Relaxed structures: ScPdNiGa

In ScPdNiGa, one Sc atom in 8 was replaced by Ti, Hf or Ta. All runs used one cell of 32 atoms, in which the atoms and the lattice relaxed.

ScPdNiGa (F-43m), relaxed in r2SCAN+SOC:
{"group": "F-43m", "cell": {"a": 6.179}, "sites": [["Ga", "4b", 0, 0, 0.5], ["Ni", "4d", 0.25, 0.25, 0.75], ["Pd", "4c", 0.25, 0.25, 0.25], ["Sc", "4a", 0, 0, 0]]}

ScPdNiGa (F-43m), relaxed in HSE06:
{"group": "F-43m", "cell": {"a": 6.199}, "sites": [["Ga", "4b", 0, 0, 0.5], ["Ni", "4d", 0.25, 0.25, 0.75], ["Pd", "4c", 0.25, 0.25, 0.25], ["Sc", "4a", 0, 0, 0]]}

Ti substituting for Sc in ScPdNiGa (F-43m), 1 in 8, relaxed in r2SCAN:
{"group": "F-43m", "cell": {"a": 12.325}, "sites": [["Ga", "4c", 0.25, 0.25, 0.25], ["Ga", "4d", 0.25, 0.25, 0.75], ["Ga", "24f", 0, 0, 0.2498], ["Ni", "16e", 0.1186, 0.1186, 0.1186], ["Ni", "16e", 0.1252, 0.1252, 0.6252], ["Pd", "16e", 0.1227, 0.1227, 0.8773], ["Pd", "16e", 0.125, 0.125, 0.375], ["Sc", "4b", 0, 0, 0.5], ["Sc", "24g", 0.0001, 0.25, 0.75], ["Ti", "4a", 0, 0, 0]]}

Ti substituting for Sc in ScPdNiGa (F-43m), 1 in 8, relaxed in PBEsol:
{"group": "F-43m", "cell": {"a": 12.255}, "sites": [["Ga", "4c", 0.25, 0.25, 0.25], ["Ga", "4d", 0.25, 0.25, 0.75], ["Ga", "24f", 0, 0, 0.25], ["Ni", "16e", 0.1192, 0.1192, 0.1192], ["Ni", "16e", 0.1252, 0.1252, 0.6252], ["Pd", "16e", 0.1226, 0.1226, 0.8774], ["Pd", "16e", 0.125, 0.125, 0.375], ["Sc", "4b", 0, 0, 0.5], ["Sc", "24g", 0.0002, 0.25, 0.75], ["Ti", "4a", 0, 0, 0]]}

Ti substituting for Sc in ScPdNiGa (F-43m), 1 in 8, relaxed in r2SCAN+SOC:
{"group": "F-43m", "cell": {"a": 12.325}, "sites": [["Ga", "4c", 0.25, 0.25, 0.25], ["Ga", "4d", 0.25, 0.25, 0.75], ["Ga", "24f", 0, 0, 0.2498], ["Ni", "16e", 0.1186, 0.1186, 0.1186], ["Ni", "16e", 0.1253, 0.1253, 0.6253], ["Pd", "16e", 0.1227, 0.1227, 0.8773], ["Pd", "16e", 0.125, 0.125, 0.375], ["Sc", "4b", 0, 0, 0.5], ["Sc", "24g", 0.0001, 0.25, 0.75], ["Ti", "4a", 0, 0, 0]]}

Ti substituting for Sc in ScPdNiGa (F-43m), 1 in 8, relaxed in HSE06:
{"group": "F-43m", "cell": {"a": 12.358}, "sites": [["Ga", "4c", 0.25, 0.25, 0.25], ["Ga", "4d", 0.25, 0.25, 0.75], ["Ga", "24f", 0, 0, 0.2491], ["Ni", "16e", 0.1181, 0.1181, 0.1181], ["Ni", "16e", 0.1254, 0.1254, 0.6254], ["Pd", "16e", 0.1227, 0.1227, 0.8773], ["Pd", "16e", 0.1247, 0.1247, 0.3753], ["Sc", "4b", 0, 0, 0.5], ["Sc", "24g", 0, 0.25, 0.25], ["Ti", "4a", 0, 0, 0]]}

Hf substituting for Sc in ScPdNiGa (F-43m), 1 in 8, relaxed in r2SCAN:
{"group": "F-43m", "cell": {"a": 12.37}, "sites": [["Ga", "4c", 0.25, 0.25, 0.25], ["Ga", "4d", 0.25, 0.25, 0.75], ["Ga", "24f", 0, 0, 0.2508], ["Hf", "4a", 0, 0, 0], ["Ni", "16e", 0.1232, 0.1232, 0.1232], ["Ni", "16e", 0.1251, 0.1251, 0.6251], ["Pd", "16e", 0.125, 0.125, 0.375], ["Pd", "16e", 0.1253, 0.1253, 0.8747], ["Sc", "4b", 0, 0, 0.5], ["Sc", "24g", 0.0003, 0.25, 0.25]]}

Hf substituting for Sc in ScPdNiGa (F-43m), 1 in 8, relaxed in PBEsol:
{"group": "F-43m", "cell": {"a": 12.3}, "sites": [["Ga", "4c", 0.25, 0.25, 0.25], ["Ga", "4d", 0.25, 0.25, 0.75], ["Ga", "24f", 0, 0, 0.2509], ["Hf", "4a", 0, 0, 0], ["Ni", "16e", 0.1236, 0.1236, 0.1236], ["Ni", "16e", 0.1251, 0.1251, 0.6251], ["Pd", "16e", 0.125, 0.125, 0.375], ["Pd", "16e", 0.1253, 0.1253, 0.8747], ["Sc", "4b", 0, 0, 0.5], ["Sc", "24g", 0.0002, 0.25, 0.25]]}

Hf substituting for Sc in ScPdNiGa (F-43m), 1 in 8, relaxed in r2SCAN+SOC:
{"group": "F-43m", "cell": {"a": 12.368}, "sites": [["Ga", "4c", 0.25, 0.25, 0.25], ["Ga", "4d", 0.25, 0.25, 0.75], ["Ga", "24f", 0, 0, 0.2508], ["Hf", "4a", 0, 0, 0], ["Ni", "16e", 0.1231, 0.1231, 0.1231], ["Ni", "16e", 0.1251, 0.1251, 0.6251], ["Pd", "16e", 0.125, 0.125, 0.375], ["Pd", "16e", 0.1252, 0.1252, 0.8748], ["Sc", "4b", 0, 0, 0.5], ["Sc", "24g", 0.0003, 0.25, 0.25]]}

Hf substituting for Sc in ScPdNiGa (F-43m), 1 in 8, relaxed in HSE06:
{"group": "F-43m", "cell": {"a": 12.406}, "sites": [["Ga", "4c", 0.25, 0.25, 0.25], ["Ga", "4d", 0.25, 0.25, 0.75], ["Ga", "24f", 0, 0, 0.2506], ["Hf", "4a", 0, 0, 0], ["Ni", "16e", 0.1231, 0.1231, 0.1231], ["Ni", "16e", 0.1252, 0.1252, 0.6252], ["Pd", "16e", 0.1248, 0.1248, 0.3752], ["Pd", "16e", 0.1253, 0.1253, 0.8747], ["Sc", "4b", 0, 0, 0.5], ["Sc", "24g", 0.0003, 0.25, 0.25]]}

Ta substituting for Sc in ScPdNiGa (F-43m), 1 in 8, relaxed in r2SCAN:
{"group": "F-43m", "cell": {"a": 12.352}, "sites": [["Ga", "4c", 0.25, 0.25, 0.25], ["Ga", "4d", 0.25, 0.25, 0.75], ["Ga", "24f", 0, 0, 0.2503], ["Ni", "16e", 0.1183, 0.1183, 0.1183], ["Ni", "16e", 0.1252, 0.1252, 0.6252], ["Pd", "16e", 0.1244, 0.1244, 0.8756], ["Pd", "16e", 0.1247, 0.1247, 0.3753], ["Sc", "4b", 0, 0, 0.5], ["Sc", "24g", 0.0005, 0.25, 0.25], ["Ta", "4a", 0, 0, 0]]}

Ta substituting for Sc in ScPdNiGa (F-43m), 1 in 8, relaxed in PBEsol:
{"group": "F-43m", "cell": {"a": 12.282}, "sites": [["Ga", "4c", 0.25, 0.25, 0.25], ["Ga", "4d", 0.25, 0.25, 0.75], ["Ga", "24f", 0, 0, 0.2506], ["Ni", "16e", 0.1191, 0.1191, 0.1191], ["Ni", "16e", 0.1251, 0.1251, 0.6251], ["Pd", "16e", 0.1242, 0.1242, 0.8758], ["Pd", "16e", 0.1248, 0.1248, 0.3752], ["Sc", "4b", 0, 0, 0.5], ["Sc", "24g", 0.0003, 0.25, 0.25], ["Ta", "4a", 0, 0, 0]]}

Ta substituting for Sc in ScPdNiGa (F-43m), 1 in 8, relaxed in r2SCAN+SOC:
{"group": "F-43m", "cell": {"a": 12.351}, "sites": [["Ga", "4c", 0.25, 0.25, 0.25], ["Ga", "4d", 0.25, 0.25, 0.75], ["Ga", "24f", 0, 0, 0.2504], ["Ni", "16e", 0.1183, 0.1183, 0.1183], ["Ni", "16e", 0.1252, 0.1252, 0.6252], ["Pd", "16e", 0.1243, 0.1243, 0.8757], ["Pd", "16e", 0.1247, 0.1247, 0.3753], ["Sc", "4b", 0, 0, 0.5], ["Sc", "24g", 0.0004, 0.25, 0.25], ["Ta", "4a", 0, 0, 0]]}

Ta substituting for Sc in ScPdNiGa (F-43m), 1 in 8, relaxed in HSE06:
{"group": "F-43m", "cell": {"a": 12.383}, "sites": [["Ga", "4c", 0.25, 0.25, 0.25], ["Ga", "4d", 0.25, 0.25, 0.75], ["Ga", "24f", 0, 0, 0.2495], ["Ni", "16e", 0.1179, 0.1179, 0.1179], ["Ni", "16e", 0.1253, 0.1253, 0.6253], ["Pd", "16e", 0.1243, 0.1243, 0.3757], ["Pd", "16e", 0.1243, 0.1243, 0.8757], ["Sc", "4b", 0, 0, 0.5], ["Sc", "24g", 0.0005, 0.25, 0.25], ["Ta", "4a", 0, 0, 0]]}
